Relaxed structures: SrAl2PbO6

Hydrostatic pressure was applied to SrAl2PbO6. The atoms and the lattice relaxed at each pressure.

SrAl2PbO6 (P4/mmm), at 4 GPa, relaxed in PBEsol (VASP):
{"group": "P4/mmm", "cell": {"a": 3.752, "c": 7.443}, "sites": [["Al", "2g", 0, 0, 0.25], ["O", "1a", 0, 0, 0], ["O", "1b", 0, 0, 0.5], ["O", "4i", 0, 0.5, 0.2412], ["Pb", "1c", 0.5, 0.5, 0], ["Sr", "1d", 0.5, 0.5, 0.5]]}

SrAl2PbO6 (P4/mmm), at 8 GPa, relaxed in PBEsol (VASP):
{"group": "P4/mmm", "cell": {"a": 3.726, "c": 7.387}, "sites": [["Al", "2g", 0, 0, 0.2501], ["O", "1a", 0, 0, 0], ["O", "1b", 0, 0, 0.5], ["O", "4i", 0, 0.5, 0.2406], ["Pb", "1c", 0.5, 0.5, 0], ["Sr", "1d", 0.5, 0.5, 0.5]]}

SrAl2PbO6 (P4/mmm), at 12 GPa, relaxed in PBEsol (VASP):
{"group": "P4/mmm", "cell": {"a": 3.703, "c": 7.335}, "sites": [["Al", "2g", 0, 0, 0.2503], ["O", "1a", 0, 0, 0], ["O", "1b", 0, 0, 0.5], ["O", "4i", 0, 0.5, 0.2399], ["Pb", "1c", 0.5, 0.5, 0], ["Sr", "1d", 0.5, 0.5, 0.5]]}

SrAl2PbO6 (P4/mmm), at 16 GPa, relaxed in PBEsol (VASP):
{"group": "P4/mmm", "cell": {"a": 3.68, "c": 7.284}, "sites": [["Al", "2g", 0, 0, 0.2504], ["O", "1a", 0, 0, 0], ["O", "1b", 0, 0, 0.5], ["O", "4i", 0, 0.5, 0.2389], ["Pb", "1c", 0.5, 0.5, 0], ["Sr", "1d", 0.5, 0.5, 0.5]]}
